Relaxed structures: Rb2VCl5Br

In Rb2VCl5Br, one V atom in 4 was replaced by Cr, In or Ta. All runs used one cell of 36 atoms, in which the atoms and the lattice relaxed.

Rb2VCl5Br (I4mm), spin-polarized, relaxed in r2SCAN:
{"group": "I4mm", "cell": {"a": 7.075, "c": 10.121}, "sites": [["Br", "2a", 0, 0, 0.4962], ["Cl", "2a", 0, 0, 0.018], ["Cl", "8c", 0.2308, 0.2308, 0.2503], ["Rb", "4b", 0, 0.5, 0.0002], ["V", "2a", 0, 0, 0.2484]]}

Rb2VCl5Br (I4mm), spin-polarized, relaxed in PBEsol:
{"group": "I4mm", "cell": {"a": 7.019, "c": 9.88}, "sites": [["Br", "2a", 0, 0, 0.4987], ["Cl", "2a", 0, 0, 0.0156], ["Cl", "8c", 0.2314, 0.2314, 0.2505], ["Rb", "4b", 0, 0.5, 0.0001], ["V", "2a", 0, 0, 0.2481]]}

Cr substituting for V in Rb2VCl5Br (I4mm), 1 in 4, spin-polarized, relaxed in r2SCAN:
{"group": "I4mm", "cell": {"a": 10.042, "c": 20.133}, "sites": [["Br", "2a", 0, 0, 0.2546], ["Br", "2a", 0, 0, 0.7473], ["Br", "4b", 0, 0.5, 0.0025], ["Cl", "2a", 0, 0, 0.4913], ["Cl", "2a", 0, 0, 0.9899], ["Cl", "4b", 0, 0.5, 0.2418], ["Cl", "8d", 0, 0.2279, 0.3764], ["Cl", "8d", 0, 0.2339, 0.8722], ["Cl", "8d", 0, 0.2691, 0.1273], ["Cl", "8d", 0, 0.2728, 0.6235], ["Cr", "2a", 0, 0, 0.873], ["Rb", "8c", 0.2372, 0.2372, 0.9962], ["Rb", "8c", 0.245, 0.245, 0.7532], ["V", "2a", 0, 0, 0.3773], ["V", "4b", 0, 0.5, 0.1272]]}

Cr substituting for V in Rb2VCl5Br (I4mm), 1 in 4, spin-polarized, relaxed in PBEsol:
{"group": "I4mm", "cell": {"a": 9.938, "c": 19.699}, "sites": [["Br", "2a", 0, 0, 0.2517], ["Br", "2a", 0, 0, 0.7485], ["Br", "4b", 0, 0.5, 0.0011], ["Cl", "2a", 0, 0, 0.4929], ["Cl", "2a", 0, 0, 0.9917], ["Cl", "4b", 0, 0.5, 0.2423], ["Cl", "8d", 0, 0.2303, 0.3757], ["Cl", "8d", 0, 0.2326, 0.8735], ["Cl", "8d", 0, 0.2695, 0.126], ["Cl", "8d", 0, 0.2702, 0.6239], ["Cr", "2a", 0, 0, 0.8741], ["Rb", "8c", 0.2416, 0.2416, 0.9966], ["Rb", "8c", 0.246, 0.246, 0.7531], ["V", "2a", 0, 0, 0.3773], ["V", "4b", 0, 0.5, 0.1264]]}

Cr substituting for V in Rb2VCl5Br (I4mm), 1 in 4, spin-polarized, relaxed in HSE06:
{"group": "I4mm", "cell": {"a": 10.267, "c": 20.453}, "sites": [["Br", "2a", 0, 0, 0.2612], ["Br", "2a", 0, 0, 0.7473], ["Br", "4b", 0, 0.5, 0.0036], ["Cl", "2a", 0, 0, 0.4902], ["Cl", "2a", 0, 0, 0.9872], ["Cl", "4b", 0, 0.5, 0.2395], ["Cl", "8d", 0, 0.2188, 0.3786], ["Cl", "8d", 0, 0.2297, 0.871], ["Cl", "8d", 0, 0.2737, 0.1275], ["Cl", "8d", 0, 0.2787, 0.6224], ["Cr", "2a", 0, 0, 0.8711], ["Rb", "8c", 0.2262, 0.2262, 0.9983], ["Rb", "8c", 0.2385, 0.2385, 0.7505], ["V", "2a", 0, 0, 0.3812], ["V", "4b", 0, 0.5, 0.1268]]}

Cr substituting for V in Rb2VCl5Br (I4mm), 1 in 4, spin-polarized, relaxed in HSE12:
{"group": "I4mm", "cell": {"a": 10.246, "c": 20.413}, "sites": [["Br", "2a", 0, 0, 0.2613], ["Br", "2a", 0, 0, 0.7473], ["Br", "4b", 0, 0.5, 0.0036], ["Cl", "2a", 0, 0, 0.4902], ["Cl", "2a", 0, 0, 0.9874], ["Cl", "4b", 0, 0.5, 0.2394], ["Cl", "8d", 0, 0.2185, 0.3785], ["Cl", "8d", 0, 0.2299, 0.8711], ["Cl", "8d", 0, 0.2736, 0.1274], ["Cl", "8d", 0, 0.2786, 0.6225], ["Cr", "2a", 0, 0, 0.8712], ["Rb", "8c", 0.2261, 0.2261, 0.9983], ["Rb", "8c", 0.2384, 0.2384, 0.7504], ["V", "2a", 0, 0, 0.3814], ["V", "4b", 0, 0.5, 0.1267]]}

In substituting for V in Rb2VCl5Br (I4mm), 1 in 4, spin-polarized, relaxed in r2SCAN:
{"group": "I4mm", "cell": {"a": 10.092, "c": 20.345}, "sites": [["Br", "2a", 0, 0, 0.2558], ["Br", "2a", 0, 0, 0.7395], ["Br", "4b", 0, 0.5, 0.0041], ["Cl", "2a", 0, 0, 0.4905], ["Cl", "2a", 0, 0, 0.9968], ["Cl", "4b", 0, 0.5, 0.2405], ["Cl", "8d", 0, 0.2262, 0.3766], ["Cl", "8d", 0, 0.2499, 0.8717], ["Cl", "8d", 0, 0.2705, 0.1278], ["Cl", "8d", 0, 0.2742, 0.6231], ["In", "2a", 0, 0, 0.872], ["Rb", "8c", 0.2369, 0.2369, 0.9965], ["Rb", "8c", 0.2454, 0.2454, 0.753], ["V", "2a", 0, 0, 0.3777], ["V", "4b", 0, 0.5, 0.1276]]}

In substituting for V in Rb2VCl5Br (I4mm), 1 in 4, spin-polarized, relaxed in PBEsol:
{"group": "I4mm", "cell": {"a": 10.009, "c": 19.921}, "sites": [["Br", "2a", 0, 0, 0.2533], ["Br", "2a", 0, 0, 0.7388], ["Br", "4b", 0, 0.5, 0.003], ["Cl", "2a", 0, 0, 0.4923], ["Cl", "2a", 0, 0, 0.9998], ["Cl", "4b", 0, 0.5, 0.2408], ["Cl", "8d", 0, 0.2279, 0.3762], ["Cl", "8d", 0, 0.2515, 0.8727], ["Cl", "8d", 0, 0.2714, 0.127], ["Cl", "8d", 0, 0.2727, 0.6231], ["In", "2a", 0, 0, 0.8731], ["Rb", "8c", 0.2398, 0.2398, 0.9958], ["Rb", "8c", 0.2456, 0.2456, 0.7539], ["V", "2a", 0, 0, 0.3779], ["V", "4b", 0, 0.5, 0.1267]]}

In substituting for V in Rb2VCl5Br (I4mm), 1 in 4, spin-polarized, relaxed in HSE06:
{"group": "I4mm", "cell": {"a": 10.291, "c": 20.722}, "sites": [["Br", "2a", 0, 0, 0.2633], ["Br", "2a", 0, 0, 0.7401], ["Br", "4b", 0, 0.5, 0.005], ["Cl", "2a", 0, 0, 0.4903], ["Cl", "2a", 0, 0, 0.9933], ["Cl", "4b", 0, 0.5, 0.2377], ["Cl", "8d", 0, 0.2178, 0.3794], ["Cl", "8d", 0, 0.2447, 0.8706], ["Cl", "8d", 0, 0.2741, 0.1275], ["Cl", "8d", 0, 0.2792, 0.622], ["In", "2a", 0, 0, 0.8698], ["Rb", "8c", 0.2273, 0.2273, 0.9998], ["Rb", "8c", 0.2407, 0.2407, 0.749], ["V", "2a", 0, 0, 0.3827], ["V", "4b", 0, 0.5, 0.1265]]}

In substituting for V in Rb2VCl5Br (I4mm), 1 in 4, spin-polarized, relaxed in HSE12:
{"group": "I4mm", "cell": {"a": 10.271, "c": 20.675}, "sites": [["Br", "2a", 0, 0, 0.2633], ["Br", "2a", 0, 0, 0.7402], ["Br", "4b", 0, 0.5, 0.0049], ["Cl", "2a", 0, 0, 0.4903], ["Cl", "2a", 0, 0, 0.9933], ["Cl", "4b", 0, 0.5, 0.2377], ["Cl", "8d", 0, 0.2176, 0.3794], ["Cl", "8d", 0, 0.2446, 0.8708], ["Cl", "8d", 0, 0.274, 0.1273], ["Cl", "8d", 0, 0.2792, 0.6221], ["In", "2a", 0, 0, 0.8699], ["Rb", "8c", 0.2272, 0.2272, 0.9999], ["Rb", "8c", 0.2406, 0.2406, 0.7489], ["V", "2a", 0, 0, 0.3829], ["V", "4b", 0, 0.5, 0.1264]]}

Ta substituting for V in Rb2VCl5Br (I4mm), 1 in 4, spin-polarized, relaxed in r2SCAN:
{"group": "I4mm", "cell": {"a": 10.088, "c": 20.378}, "sites": [["Br", "2a", 0, 0, 0.2469], ["Br", "2a", 0, 0, 0.7536], ["Br", "4b", 0, 0.5, 0.0027], ["Cl", "2a", 0, 0, 0.4894], ["Cl", "2a", 0, 0, 0.9935], ["Cl", "4b", 0, 0.5, 0.2415], ["Cl", "8d", 0, 0.2319, 0.3718], ["Cl", "8d", 0, 0.2338, 0.8768], ["Cl", "8d", 0, 0.267, 0.6279], ["Cl", "8d", 0, 0.2717, 0.1228], ["Rb", "8c", 0.2319, 0.2319, 0.5044], ["Rb", "8c", 0.242, 0.242, 0.2452], ["Ta", "2a", 0, 0, 0.8777], ["V", "2a", 0, 0, 0.372], ["V", "4b", 0, 0.5, 0.1272]]}

Ta substituting for V in Rb2VCl5Br (I4mm), 1 in 4, spin-polarized, relaxed in PBEsol:
{"group": "I4mm", "cell": {"a": 9.999, "c": 19.947}, "sites": [["Br", "2a", 0, 0, 0.2494], ["Br", "2a", 0, 0, 0.7498], ["Br", "4b", 0, 0.5, 0.0012], ["Cl", "2a", 0, 0, 0.4917], ["Cl", "2a", 0, 0, 0.9939], ["Cl", "4b", 0, 0.5, 0.2422], ["Cl", "8d", 0, 0.2311, 0.3739], ["Cl", "8d", 0, 0.2353, 0.8753], ["Cl", "8d", 0, 0.2675, 0.6273], ["Cl", "8d", 0, 0.2688, 0.1229], ["Rb", "8c", 0.2359, 0.2359, 0.5063], ["Rb", "8c", 0.2412, 0.2412, 0.2435], ["Ta", "2a", 0, 0, 0.8762], ["V", "2a", 0, 0, 0.3744], ["V", "4b", 0, 0.5, 0.1264]]}

Ta substituting for V in Rb2VCl5Br (I4mm), 1 in 4, spin-polarized, relaxed in HSE06:
{"group": "I4mm", "cell": {"a": 10.307, "c": 20.693}, "sites": [["Br", "2a", 0, 0, 0.2459], ["Br", "2a", 0, 0, 0.7561], ["Br", "4b", 0, 0.5, 0.0055], ["Cl", "2a", 0, 0, 0.4894], ["Cl", "2a", 0, 0, 0.9916], ["Cl", "4b", 0, 0.5, 0.2386], ["Cl", "8d", 0, 0.2283, 0.8773], ["Cl", "8d", 0, 0.2301, 0.3715], ["Cl", "8d", 0, 0.2746, 0.6278], ["Cl", "8d", 0, 0.2795, 0.123], ["Rb", "8c", 0.2244, 0.2244, 0.5003], ["Rb", "8c", 0.236, 0.236, 0.249], ["Ta", "2a", 0, 0, 0.8783], ["V", "2a", 0, 0, 0.3716], ["V", "4b", 0, 0.5, 0.1271]]}

Ta substituting for V in Rb2VCl5Br (I4mm), 1 in 4, spin-polarized, relaxed in HSE12:
{"group": "I4mm", "cell": {"a": 10.288, "c": 20.645}, "sites": [["Br", "2a", 0, 0, 0.2459], ["Br", "2a", 0, 0, 0.7559], ["Br", "4b", 0, 0.5, 0.0054], ["Cl", "2a", 0, 0, 0.4897], ["Cl", "2a", 0, 0, 0.9917], ["Cl", "4b", 0, 0.5, 0.2386], ["Cl", "8d", 0, 0.2283, 0.8772], ["Cl", "8d", 0, 0.2303, 0.3716], ["Cl", "8d", 0, 0.2746, 0.6277], ["Cl", "8d", 0, 0.2796, 0.1231], ["Rb", "8c", 0.2245, 0.2245, 0.5003], ["Rb", "8c", 0.236, 0.236, 0.249], ["Ta", "2a", 0, 0, 0.8783], ["V", "2a", 0, 0, 0.3717], ["V", "4b", 0, 0.5, 0.127]]}
